Relaxed structures: BiSb3Se6

Films of BiSb3Se6 were cut with (010) or (100) faces. Each has the bulk's composition, and bare surfaces. Indices refer to the conventional cell of the ordered crystal (P21/m). The in-plane lattice was held at the bulk's, and all atoms relaxed.

BiSb3Se6 (P21/m), relaxed in PBEsol:
{"group": "P2_1/m", "cell": {"a": 11.853, "b": 4.022, "c": 11.977, "beta": 106.43}, "sites": [["Bi", "2e", 0.1806, 0.75, 0.5076], ["Sb", "2e", 0.0477, 0.25, 0.8263], ["Sb", "2e", 0.3476, 0.75, 0.9299], ["Sb", "2e", 0.4116, 0.25, 0.3534], ["Se", "2e", 0.0263, 0.25, 0.3805], ["Se", "2e", 0.1296, 0.75, 0.9834], ["Se", "2e", 0.2351, 0.25, 0.75], ["Se", "2e", 0.2485, 0.75, 0.2945], ["Se", "2e", 0.3897, 0.25, 0.5681], ["Se", "2e", 0.415, 0.25, 0.0949]]}

The (010) surface of BiSb3Se6 (P21/m), 8.0 Å film, relaxed in HSE06:
40
Lattice="12.7406 0.2233 0 -3.3422 11.4448 0 0 0 19.0318" pbc="T T F"
Se 3.218 10.866 5.775
Se 4.057 6.955 5.984
Se 4.1 2.584 6.269
Sb -1.13 4.371 6.338
Se 0.478 8.071 6.425
Se 10.073 6.622 6.911
Sb -0.83 11.022 7.007
Se 0.852 1.657 7.133
Se 9.9 2.815 7.13
Sb 6.4 6.995 7.055
Bi 2.821 8.847 7.514
Bi 6.035 1.308 7.575
Sb 11.406 0.937 8.079
Sb 3.629 4.444 8.099
Se 0.157 4.689 8.525
Sb -0.818 7.192 8.549
Se -2.501 9.713 8.53
Se 6.193 4.875 8.573
Se 5.986 8.827 8.836
Se 0.925 11.191 8.956
Se 8.473 0.477 10.076
Se 3.413 2.841 10.196
Se 11.899 1.955 10.502
Sb 10.216 4.476 10.482
Se 3.205 6.793 10.458
Se 9.241 6.979 10.507
Sb 5.77 7.224 10.933
Sb -2.008 10.731 10.953
Bi 6.578 2.821 11.518
Bi 3.363 10.36 11.457
Se -0.501 8.853 11.902
Se 8.546 10.011 11.899
Sb 10.228 0.646 12.025
Sb 2.998 4.673 11.976
Se -0.675 5.047 12.121
Se 8.92 3.597 12.607
Sb 10.529 7.298 12.694
Se 5.299 9.084 12.763
Se 5.341 4.713 13.047
Se 6.18 0.802 13.256

The (010) surface of BiSb3Se6 (P21/m), 8.0 Å film, relaxed in PBEsol:
40
Lattice="11.9786 -0.0045 0 -3.347 11.3691 0 0 0 19.0318" pbc="T T F"
Se 3.237 10.849 5.908
Se 3.87 2.546 6.266
Se 3.502 6.726 6.258
Sb -1.185 4.332 6.429
Se 0.313 8.334 6.546
Se 9.24 6.442 6.835
Se 0.644 1.722 6.928
Sb 6.029 6.719 7.023
Sb -0.769 11.088 7.027
Se 8.996 2.697 7.381
Bi 5.983 1.497 7.585
Bi 2.735 8.93 7.736
Sb 10.57 0.643 8.019
Sb 3.218 4.391 8.161
Se 0.1 4.79 8.61
Sb -1.037 7.334 8.629
Se -2.578 9.827 8.558
Se 5.746 8.654 8.713
Se 5.849 4.726 8.752
Se 0.876 11.301 9.088
Se 7.755 0.064 9.943
Se 2.886 2.71 10.319
Se 2.782 6.639 10.28
Sb 9.668 4.03 10.403
Se 8.531 6.575 10.422
Se 11.21 1.538 10.474
Sb 5.413 6.974 10.87
Sb -1.938 10.722 11.013
Bi 5.897 2.435 11.296
Bi 2.648 9.867 11.447
Se -0.365 8.668 11.651
Sb 9.4 0.277 12.005
Sb 2.603 4.646 12.009
Se 7.988 9.643 12.104
Se -0.608 4.923 12.197
Se 8.318 3.03 12.485
Sb 9.816 7.033 12.603
Se 5.129 4.638 12.774
Se 4.762 8.818 12.766
Se 5.395 0.515 13.123

The (010) surface of BiSb3Se6 (P21/m), 8.0 Å film, relaxed in r2SCAN:
40
Lattice="12.674 0.218 0 -3.33 11.4734 0 0 0 19.0318" pbc="T T F"
Se 3.307 10.906 5.791
Se 4.036 6.954 6.013
Se 4.106 2.608 6.246
Sb -1.155 4.384 6.326
Se 0.495 8.14 6.459
Se 10.008 6.659 6.918
Sb -0.779 11.052 7.014
Se 0.815 1.641 7.06
Se 9.786 2.821 7.123
Sb 6.41 6.987 7.052
Bi 6.086 1.36 7.558
Bi 2.871 8.904 7.556
Sb 11.311 0.914 8.03
Sb 3.608 4.457 8.087
Se 0.168 4.696 8.504
Se 6.199 4.871 8.603
Sb -0.812 7.23 8.576
Se -2.471 9.763 8.555
Se 6.017 8.841 8.825
Se 0.99 11.264 8.978
Se 8.354 0.428 10.054
Se 3.327 2.85 10.207
Se 3.145 6.82 10.429
Se 11.815 1.928 10.477
Sb 10.156 4.461 10.456
Se 9.176 6.995 10.528
Sb 5.736 7.234 10.945
Sb -1.967 10.778 11.002
Bi 6.473 2.788 11.476
Bi 3.258 10.332 11.474
Se -0.442 8.871 11.909
Sb 10.123 0.64 12.017
Sb 2.934 4.705 11.98
Se 8.529 10.05 11.972
Se -0.664 5.032 12.113
Se 8.849 3.552 12.573
Sb 10.499 7.307 12.706
Se 5.238 9.083 12.786
Se 5.308 4.737 13.019
Se 6.037 0.785 13.241

The (100) surface of BiSb3Se6 (P21/m), 11.4 Å film, relaxed in HSE06:
20
Lattice="4.0431 0 0 0 12.7406 0 0 0 22.4226" pbc="T T F"
Se 3.032 9.574 6.519
Sb 3.032 5.945 6.611
Se 3.032 3.419 6.791
Sb 1.011 11.145 7.2
Se 1.011 6.274 8.282
Se 3.032 0.749 8.506
Bi 1.011 2.989 9.008
Se 1.011 10.42 9.702
Sb 3.032 12.141 10.683
Se 3.032 4.283 10.819
Se 1.011 1.347 11.603
Sb 1.011 6.229 11.74
Se 3.032 7.95 12.72
Bi 3.032 2.641 13.414
Se 1.011 4.881 13.916
Se 3.032 12.096 14.14
Sb 3.032 7.226 15.222
Se 1.011 2.211 15.631
Sb 1.011 12.426 15.811
Se 1.011 8.796 15.903

The (100) surface of BiSb3Se6 (P21/m), 11.4 Å film, relaxed in PBEsol:
20
Lattice="4.0217 0 0 0 11.9786 0 0 0 22.4226" pbc="T T F"
Sb 3.016 5.598 6.535
Se 3.016 8.762 6.588
Se 3.016 3.012 6.776
Sb 1.005 10.314 7.428
Se 1.005 5.823 8.252
Se 3.016 0.458 8.616
Bi 1.005 2.819 8.942
Se 1.005 9.403 9.886
Se 3.016 4.118 10.764
Sb 3.016 11.16 10.869
Sb 1.005 6.112 11.554
Se 1.005 1.175 11.659
Se 3.016 7.868 12.537
Bi 3.016 2.474 13.481
Se 1.005 4.835 13.807
Se 3.016 11.449 14.17
Sb 3.016 6.957 14.995
Se 1.005 2.282 15.647
Se 1.005 8.51 15.835
Sb 1.005 11.674 15.887

The (100) surface of BiSb3Se6 (P21/m), 11.4 Å film, relaxed in r2SCAN:
20
Lattice="4.0588 0 0 0 12.6741 0 0 0 22.4226" pbc="T T F"
Sb 3.044 5.818 6.515
Se 3.044 9.397 6.605
Se 3.044 3.289 6.756
Sb 1.015 10.971 7.285
Se 1.015 6.192 8.186
Se 3.044 0.648 8.558
Bi 1.015 2.926 8.996
Se 1.015 10.252 9.809
Se 3.044 4.278 10.777
Sb 3.044 12.006 10.767
Se 1.015 1.322 11.645
Sb 1.015 6.268 11.656
Se 3.044 8.023 12.614
Bi 3.044 2.675 13.427
Se 1.015 4.953 13.864
Se 3.044 12.082 14.237
Sb 3.044 7.304 15.138
Se 1.015 2.311 15.667
Se 1.015 8.878 15.817
Sb 1.015 12.457 15.907
